Relaxed structures: Fe4CoNi2

Films of Fe4CoNi2 with (0001) faces were cut to different thicknesses. Each has the bulk's composition, and bare surfaces. Indices refer to the conventional cell of the ordered crystal (R-3m). The in-plane lattice was held at the bulk's, and all atoms relaxed.

The (0001) surface of Fe4CoNi2 (R-3m), 5.7 Å film, spin-polarized, relaxed in PBE (VASP):
7
Lattice="4.0349 0 0 -2.0174 3.4943 0 0 0 17.954" pbc="T T F"
Fe 2.017 1.165 6.667
Ni 0 0 7.559
Fe 0 2.33 7.91
Co 2.017 1.165 8.977
Fe 0 0 10.044
Ni 0 2.33 10.395
Fe 2.017 1.165 11.287

The (0001) surface of Fe4CoNi2 (R-3m), 11.5 Å film, spin-polarized, relaxed in PBE (VASP):
14
Lattice="4.0349 0 0 -2.0174 3.4943 0 0 0 23.68" pbc="T T F"
Fe 2.017 1.165 6.692
Ni 0 0 7.441
Fe 0 2.33 7.982
Co 2.017 1.165 9.006
Fe 0 0 9.835
Ni 0 2.33 10.533
Fe 2.017 1.165 11.47
Fe 0 0 12.21
Ni 0 2.33 13.147
Fe 2.017 1.165 13.845
Co 0 0 14.674
Fe 0 2.33 15.698
Ni 2.017 1.165 16.239
Fe 0 0 16.988

The (0001) surface of Fe4CoNi2 (R-3m), 17.2 Å film, spin-polarized, relaxed in PBE (VASP):
21
Lattice="4.0349 0 0 -2.0174 3.4943 0 0 0 29.4059" pbc="T T F"
Fe 2.017 1.165 6.696
Ni 0 0 7.442
Fe 0 2.33 7.98
Co 2.017 1.165 9.009
Fe 0 0 9.833
Ni 0 2.33 10.522
Fe 2.017 1.165 11.472
Fe 0 0 12.223
Ni 0 2.33 13.101
Fe 2.017 1.165 13.86
Co 0 0 14.703
Fe 0 2.33 15.546
Ni 2.017 1.165 16.305
Fe 0 0 17.182
Fe 0 2.33 17.934
Ni 2.017 1.165 18.884
Fe 0 0 19.573
Co 0 2.33 20.397
Fe 2.017 1.165 21.426
Ni 0 0 21.963
Fe 0 2.33 22.71
